Monoclinic Ag2ZnSnS3Te from first principles

The starting structure is a calculated one from the Open Quantum Materials Database.

We optimised the atoms and lattice with plane-wave HSE06 in VASP, keeping the symmetry. For comparison we relaxed it with r2SCAN (VASP) and the machine-learned potential MACE-MPA-0.

Computing times, on virtual CPUs of a shared AMD EPYC server
Method | k-points | One run
HSE06 (VASP) | 3×3×3 | 4.1 min on 16 CPUs
r2SCAN (VASP) | 5×5×5 | 8.7 min on 2 CPUs
MS2 (VASP) | 5×5×5 | 12 min on 1 CPU
MN15 (VASP) | 3×3×3 | 4.1 min on 12 CPUs
MACE-MPA-0 | n/a | under 1 s on 1 CPU
One run is the wall time to compute the 8-atom cell from scratch, at fixed geometry with those k-points, plus any analysis of its bands, orbitals and charges, which differs between methods. Semilocal runs correct the energies, forces and stresses of HSE06 (VASP) for a coarse k-mesh, and a single run's time leaves them out.

Spin-orbit coupling is left out of the properties listed below, though the crystal holds Te. The formation energy's elemental references include the S8 molecule. The HSE06 k-mesh is coarse, which can put its gap about 0.05 eV off.

The crystal is monoclinic (Cm). Its primitive cell in fractional coordinates:
a, b, c = 5.69, 5.69, 7.454 Å; α, β, γ = 113.39°, 113.39°, 87.75°
S 0.1585 0.1585 0.3138
S 0.3775 0.8765 0.7571
S 0.8765 0.3775 0.7571
Zn 0.5027 0.5027 0.5406
Ag 0.7841 0.2187 0.0013
Ag 0.2187 0.7841 0.0013
Sn 0.0192 0.0192 0.5272
Te 0.621 0.621 0.2706

Property | HSE06 | r2SCAN | MACE-MPA-0
Band gap (eV) | 0.96 | 0.33 | n/a
Formation energy (eV/atom) | −0.413 | −0.411 | −0.333
Volume per atom (Å³) | 25.16 | 24.82 | 25.62
Bulk modulus (GPa) | n/a | n/a | 43
Harmonic-mean electron mass (m_e) | n/a | 0.109 | n/a

In HSE06 the valence edge is mainly Te p, S p and Ag d. MN15 typically makes a semiconductor's gap 1.1 eV too wide. The hybrid MN15 in the program VASP disagrees on the band gap, giving 2.31 eV. Local-orbital PBEsol+D3 in the program SIESTA disagrees on the band gap, giving 0.00 eV.

At 0 K, MACE-MPA-0 finds no imaginary vibration in a supercell of 64 atoms.